Computed properties of K2CaHfSe4 (P2/m)

The starting structure is a calculated one from the Alexandria database (agm004824934).

Method
VASP relaxed the cell in HSE06, with PBE PAW potentials (K_sv, Ca_sv, Se, Hf_pv), a 450 eV cutoff, Gaussian smearing of 0.02 eV, 25% exact exchange screened at 0.2 1/Å, and energies, forces and stresses corrected to twice the k-points along each axis by r2SCAN's change. A copy was also relaxed with r2SCAN (VASP) and the machine-learned potential PET-MAD-S 1.6.

Computing times, on virtual CPUs of a shared AMD EPYC server
Method | k-points | One run
HSE06 (VASP) | 2×4×2 | 8.4 min on 8 CPUs
r2SCAN (VASP) | 4×7×4 | 4.2 min on 2 CPUs
r2SCAN+rVV10 (VASP) | 4×7×4 | 10 min on 1 CPU
HSEsol (VASP) | 2×4×2 | 4.3 min on 8 CPUs
PET-MAD-S 1.6 | n/a | under 1 s on 1 CPU
One run is the wall time to compute the 8-atom cell from scratch, at fixed geometry with those k-points, plus any analysis of its bands, orbitals and charges, which differs between methods. Semilocal runs correct the energies, forces and stresses of HSE06 (VASP) for a coarse k-mesh, and a single run's time leaves them out.

The HSE06 k-mesh is coarse, which can put its gap about 0.05 eV off.

Structure
The crystal is monoclinic (P2/m). Its primitive cell in fractional coordinates:
a, b, c = 7.215, 4.073, 7.931 Å; α, β, γ = 90°, 106.84°, 90°
K 0 0 0
K 0.5 0.5 0
Ca 0 0.5 0.5
Se 0.2622 0 0.7007
Se 0.7378 0 0.2993
Se 0.2889 0.5 0.3034
Se 0.7111 0.5 0.6966
Hf 0.5 0 0.5

Properties
Band gap (eV): HSE06 gives 1.75, r2SCAN gives 1.27
Formation energy (eV/atom): HSE06 gives −1.670, r2SCAN gives −1.754, PET-MAD-S 1.6 gives −1.763
Volume per atom (Å³): HSE06 gives 27.88, r2SCAN gives 27.77, PET-MAD-S 1.6 gives 27.71
Bulk modulus (GPa): PET-MAD-S 1.6 gives 39
Harmonic-mean electron mass (m_e): r2SCAN gives 0.542
Harmonic-mean hole mass (m_e): r2SCAN gives 0.47

In HSE06 the gap is direct; the valence edge is mainly Se p; the conduction edge is mainly Hf d. PBEsol in the program VASP disagrees on the band gap, giving 0.81 eV.

Stability
At 0 K, PET-MAD-S 1.6 finds no imaginary vibration in a supercell of 16 atoms.